Relaxed structures: NaAlSSe

Films of NaAlSSe with (11-20) faces were cut to different thicknesses. Each has the bulk's composition, and bare surfaces. The in-plane lattice was held at the bulk's, and all atoms relaxed.

The (11-20) surface of NaAlSSe (R3m), 5.4 Å film, relaxed in LDA (GPAW):
12
Lattice="6.9306 0.0015 0 -1.8734 5.9511 0 0 0 16.6064" pbc="T T F"
Na 1.891 5.79 6.201
Se 0.687 1.581 6.296
S 4.226 4.417 6.518
Al 5.905 3.032 6.894
Al 6.833 0.034 8.303
S 4.862 1.419 8.303
Na 2.496 2.891 8.303
Se 0.193 4.71 8.303
Al 5.905 3.032 9.713
S 4.226 4.417 10.089
Se 0.687 1.581 10.31
Na 1.891 5.79 10.405

The (11-20) surface of NaAlSSe (R3m), 9.0 Å film, relaxed in LDA (GPAW):
20
Lattice="6.9306 0.0015 0 -1.8734 5.9511 0 0 0 20.2128" pbc="T T F"
Se 0.676 1.543 6.23
Na 1.849 5.854 6.265
S 4.19 4.377 6.515
Al 5.914 3.007 6.962
Al 6.86 0.015 8.141
Na 2.518 2.895 8.115
Se 0.163 4.604 8.282
S 4.934 1.481 8.359
Se 0.911 1.491 10.106
Al 5.916 2.998 10.106
S 4.183 4.544 10.106
Na 1.74 5.921 10.106
S 4.934 1.481 11.854
Se 0.163 4.604 11.93
Al 6.86 0.015 12.072
Na 2.518 2.895 12.098
Al 5.914 3.007 13.251
S 4.19 4.377 13.698
Na 1.849 5.854 13.948
Se 0.676 1.543 13.983

The (11-20) surface of NaAlSSe (R3m), 12.6 Å film, relaxed in LDA (GPAW):
28
Lattice="6.9306 0.0015 0 -1.8734 5.9511 0 0 0 23.8192" pbc="T T F"
Se 0.648 1.543 6.197
Na 1.848 5.848 6.292
S 4.19 4.369 6.512
Al 5.908 3.001 6.991
Al 6.867 0.02 8.099
Na 2.504 2.882 8.06
Se 0.162 4.597 8.295
S 4.934 1.473 8.389
Se 0.941 1.455 10.047
S 4.139 4.539 10.091
Na 3.571 0.012 10.182
Al 5.921 2.982 10.181
S 5.018 1.575 11.91
Na 2.616 2.998 11.91
Se 0.086 4.419 11.91
Al 5.006 5.933 11.91
Na 3.571 0.012 13.637
Al 5.921 2.982 13.638
S 4.139 4.539 13.728
Se 0.941 1.455 13.772
S 4.934 1.473 15.43
Se 0.162 4.597 15.524
Al 6.867 0.02 15.72
Na 2.504 2.882 15.759
Al 5.908 3.001 16.828
S 4.19 4.369 17.307
Na 1.848 5.848 17.527
Se 0.648 1.543 17.622

The (11-20) surface of NaAlSSe (R3m), 16.2 Å film, relaxed in LDA (GPAW):
36
Lattice="6.9306 0.0015 0 -1.8734 5.9511 0 0 0 27.4256" pbc="T T F"
Se 0.625 1.543 6.182
Na 1.848 5.847 6.293
S 4.183 4.365 6.511
Al 5.901 3.002 7.003
Na 2.491 2.874 8.038
Al 6.863 0.021 8.085
Se 0.161 4.602 8.292
S 4.926 1.471 8.402
Se 0.937 1.451 10.027
S 4.135 4.538 10.087
Na 3.565 0.008 10.209
Al 5.913 2.972 10.204
S 5.022 1.576 11.943
Na 2.616 2.999 11.859
Se 0.076 4.4 11.923
Al 5.013 5.937 11.874
Na 3.558 0.026 13.713
Se 0.995 1.413 13.713
Al 5.947 2.972 13.713
S 4.1 4.558 13.713
S 5.022 1.576 15.483
Se 0.076 4.4 15.503
Na 2.616 2.999 15.566
Al 5.013 5.937 15.551
Na 3.565 0.008 17.216
Al 5.913 2.972 17.221
S 4.135 4.538 17.338
Se 0.937 1.451 17.398
S 4.926 1.471 19.024
Se 0.161 4.602 19.133
Al 6.863 0.021 19.34
Na 2.491 2.874 19.388
Al 5.901 3.002 20.423
S 4.183 4.365 20.915
Na 1.848 5.847 21.133
Se 0.625 1.543 21.244
